Orthorhombic Zr3Nb2WN6 from first principles

Zr3Nb2WN6 was modelled from Ti3Nb2WN6 (Cmmm; itself made from TiNbN2 by substitution) by replacing Ti by Zr.

We optimised the atoms and lattice with plane-wave PBEsol in VASP, keeping the symmetry. For comparison we relaxed it with the machine-learned potential PET-OMat-S.

Computing times, on virtual CPUs of a shared server
Method | k-points | One run
PBEsol (VASP) | 8×8×7 | 3.1 min on 4 CPUs
r2SCAN (VASP) | 8×8×7 | 3.8 min on 8 CPUs
PET-OMat-S | n/a | under 1 s on 1 CPU
One run is the wall time to compute the 12-atom cell from scratch, at fixed geometry with those k-points, plus any analysis of its bands, orbitals and charges, which differs between methods.

A machine-learned potential finds that this structure, once disturbed, distorts and gains at least 33 meV per atom. The density of states is a broadened average over interpolated bands, and can be 20% or more from the value at the Fermi level itself.

Method | Formation energy (eV/atom) | Volume per atom (Å³) | Density of states within 0.4 eV of E_F (states/eV per atom)
PBEsol | −1.369 | 11.02 | 0.45
PET-OMat-S | −1.179 | 11.45 | n/a

It has no band gap in PBEsol, and the states at the Fermi level are mainly Nb d, W d and Zr d.

At 0 K, PET-OMat-S finds it unstable, with imaginary vibration at the zone centre (down to 189i cm⁻¹).

The crystal is orthorhombic (Cmmm). Its primitive cell in fractional coordinates:
a, b, c = 7.034, 7.034, 4.462 Å; α, β, γ = 90°, 90°, 143.19°
N 0.1652 0.8348 0.5
N 0 0 0
N 0.5 0.5 0.5
N 0.3332 0.6668 0
N 0.8348 0.1652 0.5
N 0.6668 0.3332 0
Zr 0.166 0.834 0
Zr 0.5 0.5 0
Zr 0.834 0.166 0
Nb 0.3339 0.6661 0.5
Nb 0.6661 0.3339 0.5
W 0 0 0.5